Relaxed structures: ReSb4

Films of ReSb4 with (010) faces were cut to different thicknesses. Each has the bulk's composition, and bare surfaces. The in-plane lattice was held at the bulk's, and all atoms relaxed.

The (010) surface of ReSb4 (P-1), 6.5 Å film, relaxed in PBEsol (VASP):
10
Lattice="6.3404 -0.0011 0 -3.1304 6.3717 0 0 0 17.6701" pbc="T T F"
Sb 4.256 0.148 6.405
Sb 4.187 3.566 6.889
Sb 1.306 3.818 7.571
Re -0.347 1.676 7.75
Sb -1.495 6.284 7.766
Re -0.386 1.078 9.92
Sb 3.972 2.841 9.904
Sb 1.171 5.307 10.099
Sb -1.71 5.559 10.781
Sb 1.351 2.605 11.265

The (010) surface of ReSb4 (P-1), 12.9 Å film, relaxed in PBEsol (VASP):
20
Lattice="6.3404 -0.0011 0 -3.1304 6.3717 0 0 0 24.1206" pbc="T T F"
Sb 3.893 3.817 6.58
Sb 3.765 0.306 6.845
Sb 1.083 3.803 7.344
Re -0.818 1.997 7.671
Sb 1.007 0.09 7.763
Sb 1.442 5.216 9.925
Sb 4.713 2.544 10.016
Re 0.173 0.614 10.232
Sb 1.965 2.481 10.736
Sb -1.227 5.158 11.203
Sb 6.101 0.35 12.917
Sb 2.91 3.027 13.385
Re -1.639 4.894 13.889
Sb 0.161 2.964 14.104
Sb 3.432 0.292 14.196
Sb -2.473 5.418 16.358
Re -0.648 3.512 16.45
Sb 3.791 1.705 16.776
Sb 1.109 5.202 17.275
Sb 0.981 1.69 17.541

The (010) surface of ReSb4 (P-1), 19.4 Å film, relaxed in PBEsol (VASP):
30
Lattice="6.3404 -0.0011 0 -3.1304 6.3717 0 0 0 30.5711" pbc="T T F"
Sb 3.906 3.808 6.58
Sb 3.772 0.279 6.866
Sb 1.095 3.769 7.341
Re -0.813 1.98 7.667
Sb 1.017 0.081 7.771
Sb 1.445 5.214 9.916
Sb 4.707 2.519 10.014
Re 0.179 0.598 10.244
Sb 1.956 2.489 10.727
Sb -1.223 5.126 11.178
Sb 6.159 0.347 12.926
Sb 2.879 3.073 13.387
Re -1.574 4.855 13.871
Sb 3.442 0.316 13.998
Sb 0.17 2.914 14.246
Sb -2.369 5.349 16.325
Sb 3.83 1.574 16.573
Re -0.625 3.407 16.7
Sb 1.263 5.189 17.184
Sb 1.113 1.543 17.645
Sb -0.975 3.137 19.393
Sb 2.185 5.773 19.844
Re 0.753 1.293 20.327
Sb -0.565 5.743 20.557
Sb 2.696 3.048 20.656
Sb -0.085 1.81 22.8
Re -1.386 6.282 22.904
Sb 3.046 4.493 23.23
Sb 3.5 1.611 23.705
Sb 0.236 4.454 23.991
